Relaxed structures: CaZn4Ge3

In CaZn4Ge3, one Ge atom in 12 (8-fold site) was replaced by Si, As or Sn. All runs used one cell of 32 atoms, in which the atoms and the lattice relaxed.

CaZn4Ge3 (P4/mmm), relaxed in r2SCAN:
{"group": "P4/mmm", "cell": {"a": 4.316, "c": 7.992}, "sites": [["Ca", "1a", 0, 0, 0], ["Ge", "1b", 0, 0, 0.5], ["Ge", "2h", 0.5, 0.5, 0.1543], ["Zn", "4i", 0, 0.5, 0.3206]]}

CaZn4Ge3 (P4/mmm), relaxed in PBEsol:
{"group": "P4/mmm", "cell": {"a": 4.319, "c": 7.871}, "sites": [["Ca", "1a", 0, 0, 0], ["Ge", "1b", 0, 0, 0.5], ["Ge", "2h", 0.5, 0.5, 0.1558], ["Zn", "4i", 0, 0.5, 0.3213]]}

CaZn4Ge3 (P4/mmm), relaxed in HSE06:
{"group": "P4/mmm", "cell": {"a": 4.334, "c": 8.134}, "sites": [["Ca", "1a", 0, 0, 0], ["Ge", "1b", 0, 0, 0.5], ["Ge", "2h", 0.5, 0.5, 0.1522], ["Zn", "4i", 0, 0.5, 0.3194]]}

Si substituting for Ge (8-fold site) in CaZn4Ge3 (P4/mmm), 1 in 12, relaxed in r2SCAN:
{"group": "I4/mmm", "cell": {"a": 8.62, "c": 15.936}, "sites": [["Ca", "4d", 0, 0.5, 0.25], ["Ca", "4e", 0, 0, 0.2512], ["Ge", "2b", 0, 0, 0.5], ["Ge", "4c", 0, 0.5, 0], ["Ge", "16m", 0.2499, 0.2499, 0.1727], ["Si", "2a", 0, 0, 0], ["Zn", "16n", 0, 0.2458, 0.0882], ["Zn", "16n", 0, 0.2509, 0.4102]]}

Si substituting for Ge (8-fold site) in CaZn4Ge3 (P4/mmm), 1 in 12, relaxed in PBEsol:
{"group": "I4/mmm", "cell": {"a": 8.667, "c": 15.559}, "sites": [["Ca", "4d", 0, 0.5, 0.25], ["Ca", "4e", 0, 0, 0.251], ["Ge", "2b", 0, 0, 0.5], ["Ge", "4c", 0, 0.5, 0], ["Ge", "16m", 0.2499, 0.2499, 0.1715], ["Si", "2a", 0, 0, 0], ["Zn", "16n", 0, 0.2455, 0.0878], ["Zn", "16n", 0, 0.2509, 0.4109]]}

Si substituting for Ge (8-fold site) in CaZn4Ge3 (P4/mmm), 1 in 12, relaxed in HSE06:
{"group": "I4/mmm", "cell": {"a": 8.656, "c": 16.225}, "sites": [["Ca", "4d", 0, 0.5, 0.25], ["Ca", "4e", 0, 0, 0.251], ["Ge", "2b", 0, 0, 0.5], ["Ge", "4c", 0, 0.5, 0], ["Ge", "16m", 0.2498, 0.2498, 0.1738], ["Si", "2a", 0, 0, 0], ["Zn", "16n", 0, 0.2465, 0.0889], ["Zn", "16n", 0, 0.2509, 0.4095]]}

As substituting for Ge (8-fold site) in CaZn4Ge3 (P4/mmm), 1 in 12, relaxed in r2SCAN:
{"group": "I4/mmm", "cell": {"a": 8.727, "c": 15.755}, "sites": [["As", "2a", 0, 0, 0], ["Ca", "4d", 0, 0.5, 0.25], ["Ca", "4e", 0, 0, 0.2545], ["Ge", "2b", 0, 0, 0.5], ["Ge", "4c", 0, 0.5, 0], ["Ge", "16m", 0.2499, 0.2499, 0.3284], ["Zn", "16n", 0, 0.2498, 0.4112], ["Zn", "16n", 0, 0.2549, 0.091]]}

As substituting for Ge (8-fold site) in CaZn4Ge3 (P4/mmm), 1 in 12, relaxed in PBEsol:
{"group": "I4/mmm", "cell": {"a": 8.726, "c": 15.516}, "sites": [["As", "2a", 0, 0, 0], ["Ca", "4d", 0, 0.5, 0.25], ["Ca", "4e", 0, 0, 0.2545], ["Ge", "2b", 0, 0, 0.5], ["Ge", "4c", 0, 0.5, 0], ["Ge", "16m", 0.2499, 0.2499, 0.3292], ["Zn", "16n", 0, 0.25, 0.4114], ["Zn", "16n", 0, 0.2541, 0.0903]]}

As substituting for Ge (8-fold site) in CaZn4Ge3 (P4/mmm), 1 in 12, relaxed in HSE06:
{"group": "I4/mmm", "cell": {"a": 8.737, "c": 16.118}, "sites": [["As", "2a", 0, 0, 0], ["Ca", "4d", 0, 0.5, 0.25], ["Ca", "4e", 0, 0, 0.2548], ["Ge", "2b", 0, 0, 0.5], ["Ge", "4c", 0, 0.5, 0], ["Ge", "16m", 0.2498, 0.2498, 0.327], ["Zn", "16n", 0, 0.2499, 0.4107], ["Zn", "16n", 0, 0.2547, 0.0919]]}

Sn substituting for Ge (8-fold site) in CaZn4Ge3 (P4/mmm), 1 in 12, relaxed in r2SCAN:
{"group": "I4/mmm", "cell": {"a": 8.678, "c": 16.117}, "sites": [["Ca", "4d", 0, 0.5, 0.25], ["Ca", "4e", 0, 0, 0.2427], ["Ge", "2b", 0, 0, 0.5], ["Ge", "4c", 0, 0.5, 0], ["Ge", "16m", 0.2492, 0.2492, 0.3267], ["Sn", "2a", 0, 0, 0], ["Zn", "16n", 0, 0.2472, 0.4103], ["Zn", "16n", 0, 0.2614, 0.0933]]}

Sn substituting for Ge (8-fold site) in CaZn4Ge3 (P4/mmm), 1 in 12, relaxed in PBEsol:
{"group": "I4/mmm", "cell": {"a": 8.675, "c": 15.893}, "sites": [["Ca", "4d", 0, 0.5, 0.25], ["Ca", "4e", 0, 0, 0.2434], ["Ge", "2b", 0, 0, 0.5], ["Ge", "4c", 0, 0.5, 0], ["Ge", "16m", 0.2491, 0.2491, 0.3274], ["Sn", "2a", 0, 0, 0], ["Zn", "16n", 0, 0.2475, 0.4105], ["Zn", "16n", 0, 0.2616, 0.0931]]}

Sn substituting for Ge (8-fold site) in CaZn4Ge3 (P4/mmm), 1 in 12, relaxed in HSE06:
{"group": "I4/mmm", "cell": {"a": 8.714, "c": 16.404}, "sites": [["Ca", "4d", 0, 0.5, 0.25], ["Ca", "4e", 0, 0, 0.2432], ["Ge", "2b", 0, 0, 0.5], ["Ge", "4c", 0, 0.5, 0], ["Ge", "16m", 0.2492, 0.2492, 0.3256], ["Sn", "2a", 0, 0, 0], ["Zn", "16n", 0, 0.2472, 0.4099], ["Zn", "16n", 0, 0.2606, 0.0935]]}
